Ba4V2Se5S3 (P1)

Ba4V2Se5S3 was derived from Ba2VS4 (P21/m) by replacing 62.5% of the S by Se in an ordered pattern.

The geometry is from r2SCAN (VASP, 520 eV cutoff). Values from PBEsol (VASP) and the machine-learned potential PET-OMat-S follow a separate relaxation.

Computing times, on virtual CPUs of a shared Intel Xeon server
Method | k-points | One run
r2SCAN (VASP) | 5×5×4 | 78 min on 16 CPUs
PBEsol (VASP) | 5×5×4 | 11 min on 16 CPUs
HSE06 (VASP) | 3×3×2 | 41 min on 16 CPUs
PET-OMat-S | n/a | under 1 s on 1 CPU
One run is the wall time to compute the 14-atom cell from scratch, at fixed geometry with those k-points, plus any analysis of its bands, orbitals and charges, which differs between methods.

The formation energy's elemental references include the S8 molecule. The spins were started parallel, and another order may lie lower. The k-mesh alone can make changes of about 3% in the density of states, so its trend here is hardly resolved.

Method | Formation energy (eV/atom) | Spin moment per atom (μB) | Volume per atom (Å³) | Bulk modulus (GPa)
r2SCAN | −1.812 | 0.14 | 29.86 | n/a
PBEsol | −1.532 | 0.14 | 27.95 | n/a
PET-OMat-S | −1.517 | n/a | 30.51 | 27

It has no band gap in r2SCAN, and the states at the Fermi level are mainly V d. PBEsol+DMFT in the program w2dynamics has no result, as its self-consistent loop didn't settle.

At 0 K, PET-OMat-S finds no imaginary vibration in a supercell of 56 atoms. Its r2SCAN energy of mixing from Ba2VS4 and Ba2VSe4 in the P21/m structure is −9 meV/atom.

The crystal is triclinic (P1). Its primitive cell in extended XYZ format, in Å:
14
Lattice="7.0811 0.0211 0.0118 0.0211 6.8194 0.0138 -2.9561 0.0085 8.6521" pbc="T T T"
Se 5.999 5.144 0.528
Se -1.864 1.724 8.166
Se 4.626 5.139 5.527
Se -0.457 1.707 3.153
Se 1.295 0.08 6.297
S 2.779 6.819 2.348
S 2.758 3.406 2.336
S 1.401 3.428 6.343
V 2.692 5.104 6.862
V 1.479 1.695 1.821
Ba 0.33 5.09 3.689
Ba 3.841 1.741 4.945
Ba -0.769 5.122 8.324
Ba 4.914 1.744 0.402